Relaxed structures: LaIrZn

In LaIrZn, every Ir atom was replaced by Ru or Pt. Each began in the structure of LaIrZn, and the atoms and the lattice relaxed within its symmetry.

LaIrZn (P-6m2), relaxed in LDA (VASP):
{"group": "P-6m2", "cell": {"a": 4.289, "c": 3.906}, "sites": [["Ir", "1d", "1/3", "2/3", 0.5], ["La", "1a", 0, 0, 0], ["Zn", "1f", "2/3", "1/3", 0.5]]}

LaIrZn (P-6m2), relaxed in OFR2 (VASP):
{"group": "P-6m2", "cell": {"a": 4.316, "c": 3.98}, "sites": [["Ir", "1d", "1/3", "2/3", 0.5], ["La", "1a", 0, 0, 0], ["Zn", "1f", "2/3", "1/3", 0.5]]}

LaIrZn (P-6m2), relaxed in optB88-vdW (CP2K):
{"group": "P-6m2", "cell": {"a": 4.392, "c": 4.037}, "sites": [["Ir", "1d", "1/3", "2/3", 0.5], ["La", "1a", 0, 0, 0], ["Zn", "1f", "2/3", "1/3", 0.5]]}

LaRuZn (P-6m2), relaxed in r2SCAN (our DFT code):
{"group": "P-6m2", "cell": {"a": 4.331, "c": 4.016}, "sites": [["La", "1a", 0, 0, 0], ["Ru", "1d", "1/3", "2/3", 0.5], ["Zn", "1f", "2/3", "1/3", 0.5]]}

LaRuZn (P-6m2), relaxed in PBEsol (our DFT code):
{"group": "P-6m2", "cell": {"a": 4.319, "c": 3.884}, "sites": [["La", "1a", 0, 0, 0], ["Ru", "1d", "1/3", "2/3", 0.5], ["Zn", "1f", "2/3", "1/3", 0.5]]}

LaRuZn (P-6m2), relaxed in LDA (VASP):
{"group": "P-6m2", "cell": {"a": 4.282, "c": 3.855}, "sites": [["La", "1a", 0, 0, 0], ["Ru", "1d", "1/3", "2/3", 0.5], ["Zn", "1f", "2/3", "1/3", 0.5]]}

LaRuZn (P-6m2), relaxed in OFR2 (VASP):
{"group": "P-6m2", "cell": {"a": 4.311, "c": 3.947}, "sites": [["La", "1a", 0, 0, 0], ["Ru", "1d", "1/3", "2/3", 0.5], ["Zn", "1f", "2/3", "1/3", 0.5]]}

LaRuZn (P-6m2), relaxed in optB88-vdW (CP2K):
{"group": "P-6m2", "cell": {"a": 4.392, "c": 3.991}, "sites": [["La", "1a", 0, 0, 0], ["Ru", "1d", "1/3", "2/3", 0.5], ["Zn", "1f", "2/3", "1/3", 0.5]]}

LaPtZn (P-6m2), relaxed in PBEsol (our DFT code):
{"group": "P-6m2", "cell": {"a": 4.405, "c": 3.866}, "sites": [["La", "1a", 0, 0, 0], ["Pt", "1d", "1/3", "2/3", 0.5], ["Zn", "1f", "2/3", "1/3", 0.5]]}

LaPtZn (P-6m2), relaxed in LDA (VASP):
{"group": "P-6m2", "cell": {"a": 4.371, "c": 3.83}, "sites": [["La", "1a", 0, 0, 0], ["Pt", "1d", "1/3", "2/3", 0.5], ["Zn", "1f", "2/3", "1/3", 0.5]]}

LaPtZn (P-6m2), relaxed in OFR2 (VASP):
{"group": "P-6m2", "cell": {"a": 4.402, "c": 3.906}, "sites": [["La", "1a", 0, 0, 0], ["Pt", "1d", "1/3", "2/3", 0.5], ["Zn", "1f", "2/3", "1/3", 0.5]]}

LaPtZn (P-6m2), relaxed in optB88-vdW (CP2K):
{"group": "P-6m2", "cell": {"a": 4.483, "c": 3.961}, "sites": [["La", "1a", 0, 0, 0], ["Pt", "1d", "1/3", "2/3", 0.5], ["Zn", "1f", "2/3", "1/3", 0.5]]}
